Relaxed structures: SnGeO4

In SnGeO4, every Sn atom was replaced by Si or Ti. Each began in the structure of SnGeO4, and the atoms and the lattice relaxed within its symmetry.

SnGeO4 (P2/c), relaxed in r2SCAN:
{"group": "P2/c", "cell": {"a": 4.554, "b": 5.515, "c": 4.991, "beta": 92.53}, "sites": [["Ge", "2f", 0.5, 0.3469, 0.25], ["O", "4g", 0.243, 0.12, 0.0967], ["O", "4g", 0.2813, 0.3998, 0.5629], ["Sn", "2e", 0, 0.1751, 0.75]]}

SnGeO4 (P2/c), relaxed in PBEsol:
{"group": "P2/c", "cell": {"a": 4.568, "b": 5.528, "c": 5.006, "beta": 92.65}, "sites": [["Ge", "2f", 0.5, 0.346, 0.25], ["O", "4g", 0.2436, 0.1179, 0.096], ["O", "4g", 0.2802, 0.4015, 0.5617], ["Sn", "2e", 0, 0.1764, 0.75]]}

SnGeO4 (P2/c), relaxed in r2SCAN+D3(BJ)-ATM:
{"group": "P2/c", "cell": {"a": 4.546, "b": 5.505, "c": 4.983, "beta": 92.54}, "sites": [["Ge", "2f", 0.5, 0.3467, 0.25], ["O", "4g", 0.2433, 0.1196, 0.0967], ["O", "4g", 0.281, 0.4, 0.5627], ["Sn", "2e", 0, 0.1753, 0.75]]}

SiGeO4 (P2/c), relaxed in r2SCAN:
{"group": "P2/c", "cell": {"a": 4.198, "b": 5.18, "c": 4.619, "beta": 91.25}, "sites": [["Ge", "2f", 0.5, 0.3377, 0.25], ["O", "4g", 0.2223, 0.1086, 0.4293], ["O", "4g", 0.2595, 0.3769, 0.9103], ["Si", "2e", 0, 0.1489, 0.75]]}

SiGeO4 (P2/c), relaxed in PBEsol:
{"group": "P2/c", "cell": {"a": 4.21, "b": 5.195, "c": 4.634, "beta": 91.33}, "sites": [["Ge", "2f", 0.5, 0.3371, 0.25], ["O", "4g", 0.2226, 0.1074, 0.4301], ["O", "4g", 0.2587, 0.3778, 0.9102], ["Si", "2e", 0, 0.149, 0.75]]}

TiGeO4 (P2/c), relaxed in r2SCAN:
{"group": "P2/c", "cell": {"a": 4.444, "b": 5.4, "c": 4.843, "beta": 91.12}, "sites": [["Ge", "2f", 0.5, 0.3447, 0.25], ["O", "4g", 0.235, 0.1205, 0.0863], ["O", "4g", 0.2754, 0.3865, 0.5738], ["Ti", "2e", 0, 0.1646, 0.75]]}

TiGeO4 (P2/c), relaxed in r2SCAN+D3(BJ)-ATM:
{"group": "P2/c", "cell": {"a": 4.436, "b": 5.391, "c": 4.836, "beta": 91.13}, "sites": [["Ge", "2f", 0.5, 0.3447, 0.25], ["O", "4g", 0.2353, 0.1202, 0.0863], ["O", "4g", 0.2751, 0.3868, 0.5737], ["Ti", "2e", 0, 0.1647, 0.75]]}

TiGeO4 (P2/c), held on the lattice of SnGeO4, relaxed in r2SCAN:
{"group": "P2/c", "cell": {"a": 4.554, "b": 5.515, "c": 4.991, "beta": 92.53}, "sites": [["Ge", "2f", 0.5, 0.3493, 0.25], ["O", "4g", 0.23, 0.1244, 0.0871], ["O", "4g", 0.2791, 0.3834, 0.5733], ["Ti", "2e", 0, 0.1638, 0.75]]}

TiGeO4 (P2/c), held on the lattice of SnGeO4, relaxed in PBEsol:
{"group": "P2/c", "cell": {"a": 4.568, "b": 5.528, "c": 5.006, "beta": 92.65}, "sites": [["Ge", "2f", 0.5, 0.3503, 0.25], ["O", "4g", 0.2282, 0.1235, 0.0864], ["O", "4g", 0.2783, 0.3821, 0.5739], ["Ti", "2e", 0, 0.1615, 0.75]]}
